Relaxed structures: HfZrMo2N4

In HfZrMo2N4, every Zr atom was replaced by Ti or Nb. Each began in the structure of HfZrMo2N4, and the atoms and the lattice relaxed within its symmetry.

HfZrMo2N4 (P2/m), relaxed in r2SCAN:
{"group": "P2/m", "cell": {"a": 5.08, "b": 2.993, "c": 5.79, "beta": 90.11}, "sites": [["Hf", "1e", 0.5, 0.5, 0], ["Mo", "1a", 0, 0, 0], ["Mo", "1c", 0, 0, 0.5], ["N", "2m", 0.3269, 0, 0.7555], ["N", "2n", 0.1562, 0.5, 0.2473], ["Zr", "1h", 0.5, 0.5, 0.5]]}

HfTiMo2N4 (P2/m), unstable to distortion according to a learned potential, relaxed in r2SCAN:
{"group": "P2/m", "cell": {"a": 4.996, "b": 2.934, "c": 5.659, "beta": 90.0}, "sites": [["Hf", "1e", 0.5, 0.5, 0], ["Mo", "1a", 0, 0, 0], ["Mo", "1c", 0, 0, 0.5], ["N", "2m", 0.3342, 0, 0.7387], ["N", "2n", 0.1628, 0.5, 0.2569], ["Ti", "1h", 0.5, 0.5, 0.5]]}

HfNbMo2N4 (P2/m), relaxed in r2SCAN:
{"group": "P2/m", "cell": {"a": 5.0, "b": 2.955, "c": 5.762, "beta": 90.05}, "sites": [["Hf", "1e", 0.5, 0.5, 0], ["Mo", "1a", 0, 0, 0], ["Mo", "1c", 0, 0, 0.5], ["N", "2m", 0.3327, 0, 0.7485], ["N", "2n", 0.1594, 0.5, 0.2514], ["Nb", "1h", 0.5, 0.5, 0.5]]}

HfNbMo2N4 (P2/m), held on the lattice of HfZrMo2N4, relaxed in PBEsol:
{"group": "P2/m", "cell": {"a": 5.051, "b": 2.959, "c": 5.767, "beta": 90.1}, "sites": [["Hf", "1e", 0.5, 0.5, 0], ["Mo", "1a", 0, 0, 0], ["Mo", "1c", 0, 0, 0.5], ["N", "2m", 0.329, 0, 0.7476], ["N", "2n", 0.1598, 0.5, 0.2516], ["Nb", "1h", 0.5, 0.5, 0.5]]}

HfNbMo2N4 (P2/m), held on the lattice of HfZrMo2N4, relaxed in r2SCAN:
{"group": "P2/m", "cell": {"a": 5.079, "b": 2.993, "c": 5.79, "beta": 90.11}, "sites": [["Hf", "1e", 0.5, 0.5, 0], ["Mo", "1a", 0, 0, 0], ["Mo", "1c", 0, 0, 0.5], ["N", "2m", 0.3328, 0, 0.7489], ["N", "2n", 0.1604, 0.5, 0.2513], ["Nb", "1h", 0.5, 0.5, 0.5]]}
